Relaxed structures: TiWB2

One point defect at a time was put into TiWB2: B vacancy (site 1 of 2); W-on-Ti antisite. The perfect cell has 28 atoms. Its lattice was held, and the atoms relaxed.

TiWB2 (Amm2), relaxed in r2SCAN+SOC:
{"group": "Amm2", "cell": {"a": 3.07, "b": 3.172, "c": 8.405}, "sites": [["B", "2a", 0, 0, 0.7072], ["B", "2b", 0.5, 0, 0.5861], ["Ti", "2a", 0, 0, 0.0003], ["W", "2b", 0.5, 0, 0.2931]]}

A neutral B vacancy (site 1 of 2) in TiWB2 (Amm2), 28-atom cell, relaxed in r2SCAN:
27
Lattice="-3.0712 -6.3424 0 3.0712 -4.7568 4.204 -3.0712 4.7568 4.204" pbc="T T T"
W -1.52 -4.755 1.766
W -1.551 -1.588 1.766
B 0.004 -6.341 2.455
B -3.07 -3.199 2.457
B -0.002 -3.144 2.457
B -3.075 -0.001 2.455
B -1.472 -6.342 3.466
B -4.61 -3.17 3.475
B -1.536 -3.171 3.481
B 1.539 -3.173 3.475
B -1.599 0 3.466
Ti 0.011 -7.927 4.218
Ti -3.076 -4.77 4.182
Ti 0.009 -4.756 4.209
Ti -3.081 -1.586 4.209
Ti 0.005 -1.573 4.182
Ti -3.082 1.585 4.218
W -1.538 -6.34 5.944
W -1.536 -3.171 5.944
W -1.533 -0.003 5.944
W -4.594 -3.177 5.961
W 1.523 -3.165 5.961
B -3.075 -4.753 6.658
B 0.004 -1.59 6.658
B -1.549 -4.76 7.676
B -1.522 -1.583 7.676
Ti 0 0 8.402

A neutral B vacancy (site 1 of 2) in TiWB2 (Amm2), 28-atom cell, relaxed in PBEsol:
27
Lattice="-3.0602 -6.3128 0 3.0602 -4.7346 4.1843 -3.0602 4.7346 4.1843" pbc="T T T"
W -1.518 -4.735 1.753
W -1.543 -1.578 1.753
B 0.002 -6.312 2.444
B -3.058 -3.182 2.445
B -0.002 -3.131 2.445
B -3.062 0 2.444
B -1.475 -6.313 3.456
B -4.593 -3.155 3.463
B -1.53 -3.156 3.468
B 1.533 -3.158 3.463
B -1.585 0 3.456
Ti 0.01 -7.89 4.196
Ti -3.065 -4.75 4.161
Ti 0.009 -4.734 4.188
Ti -3.069 -1.579 4.188
Ti 0.004 -1.563 4.161
Ti -3.07 1.578 4.196
W -1.532 -6.31 5.914
W -4.58 -3.16 5.929
W -1.53 -3.156 5.914
W 1.52 -3.152 5.929
W -1.528 -0.003 5.914
B -3.064 -4.73 6.626
B 0.004 -1.582 6.626
B -1.541 -4.738 7.645
B -1.519 -1.575 7.645
Ti 0 0 8.361

A neutral B vacancy (site 1 of 2) in TiWB2 (Amm2), 28-atom cell, relaxed in r2SCAN+SOC:
27
Lattice="-3.0704 -6.3437 0 3.0704 -4.7578 4.2027 -3.0704 4.7578 4.2027" pbc="T T T"
W -1.52 -4.756 1.765
W -1.551 -1.588 1.765
B 0.004 -6.343 2.454
B -3.069 -3.199 2.457
B -0.002 -3.144 2.457
B -3.074 -0.001 2.454
B -1.471 -6.344 3.467
B -4.609 -3.171 3.474
B -1.535 -3.172 3.481
B 1.538 -3.173 3.474
B -1.599 0 3.467
Ti 0.011 -7.929 4.215
Ti -3.075 -4.77 4.18
Ti 0.01 -4.757 4.207
Ti -3.08 -1.587 4.207
Ti 0.004 -1.573 4.18
Ti -3.081 1.585 4.215
W -1.537 -6.342 5.942
W -1.535 -3.172 5.942
W -1.533 -0.002 5.942
W -4.592 -3.177 5.958
W 1.522 -3.166 5.958
B -3.074 -4.754 6.656
B 0.004 -1.59 6.656
B -1.549 -4.761 7.674
B -1.522 -1.583 7.674
Ti 0 0 8.397

A neutral W-on-Ti antisite in TiWB2 (Amm2), 28-atom cell, relaxed in r2SCAN:
28
Lattice="-3.0712 -6.3424 0 3.0712 -4.7568 4.204 -3.0712 4.7568 4.204" pbc="T T T"
W -1.537 -4.754 1.738
W -1.534 -1.588 1.738
B -0.005 -6.339 2.465
B -3.07 -3.169 2.467
B -0.002 -3.173 2.467
B -3.066 -0.004 2.465
B 0 0 2.458
B -1.533 -6.34 3.487
B -4.6 -3.176 3.483
B -1.536 -3.171 3.484
B 1.529 -3.166 3.483
B -1.539 -0.002 3.487
Ti 0.001 -7.928 4.204
Ti -3.073 -4.759 4.196
Ti 0.001 -4.752 4.202
Ti -3.072 -1.591 4.202
Ti 0.002 -1.584 4.196
Ti -3.072 1.585 4.204
W -1.534 -6.342 5.939
W -4.602 -3.177 5.947
W 1.53 -3.165 5.947
W -1.537 0 5.939
W -1.536 -3.171 5.951
B -3.066 -4.753 6.654
B -0.005 -1.589 6.654
B -1.526 -4.752 7.689
B -1.545 -1.591 7.689
W 0 0 8.388

A neutral W-on-Ti antisite in TiWB2 (Amm2), 28-atom cell, relaxed in PBEsol:
28
Lattice="-3.0602 -6.3128 0 3.0602 -4.7346 4.1843 -3.0602 4.7346 4.1843" pbc="T T T"
W -1.531 -4.731 1.729
W -1.529 -1.582 1.729
B 0 0 2.447
B -0.004 -6.31 2.452
B -3.059 -3.154 2.456
B -0.001 -3.158 2.456
B -3.056 -0.003 2.452
B -1.527 -6.311 3.475
B -4.583 -3.163 3.47
B -1.53 -3.156 3.473
B 1.523 -3.15 3.47
B -1.533 -0.002 3.475
Ti 0.001 -7.891 4.183
Ti -3.062 -4.737 4.176
Ti 0.001 -4.73 4.181
Ti -3.062 -1.583 4.181
Ti 0.002 -1.576 4.176
Ti -3.061 1.578 4.183
W -1.528 -6.313 5.907
W -4.585 -3.162 5.917
W -1.53 -3.156 5.919
W 1.525 -3.151 5.917
W -1.532 0 5.907
B -3.055 -4.73 6.621
B -0.005 -1.583 6.621
B -1.52 -4.728 7.656
B -1.54 -1.585 7.656
W 0 0 8.35

A neutral W-on-Ti antisite in TiWB2 (Amm2), 28-atom cell, relaxed in r2SCAN+SOC:
28
Lattice="-3.0704 -6.3437 0 3.0704 -4.7578 4.2027 -3.0704 4.7578 4.2027" pbc="T T T"
W -1.537 -4.756 1.737
W -1.533 -1.588 1.737
B -0.005 -6.34 2.464
B -3.068 -3.169 2.466
B -0.002 -3.174 2.466
B -3.065 -0.003 2.464
B 0 0 2.459
B -1.532 -6.342 3.486
B -4.599 -3.177 3.482
B -1.535 -3.172 3.483
B 1.528 -3.167 3.482
B -1.538 -0.002 3.486
Ti 0 -7.93 4.202
Ti -3.072 -4.76 4.195
Ti 0.001 -4.753 4.199
Ti -3.072 -1.591 4.199
Ti 0.002 -1.584 4.195
Ti -3.071 1.586 4.202
W -1.534 -6.343 5.938
W -4.601 -3.177 5.945
W -1.535 -3.172 5.949
W 1.531 -3.166 5.945
W -1.537 0 5.938
B -3.066 -4.754 6.651
B -0.005 -1.59 6.651
B -1.526 -4.752 7.687
B -1.545 -1.592 7.687
W 0 0 8.384
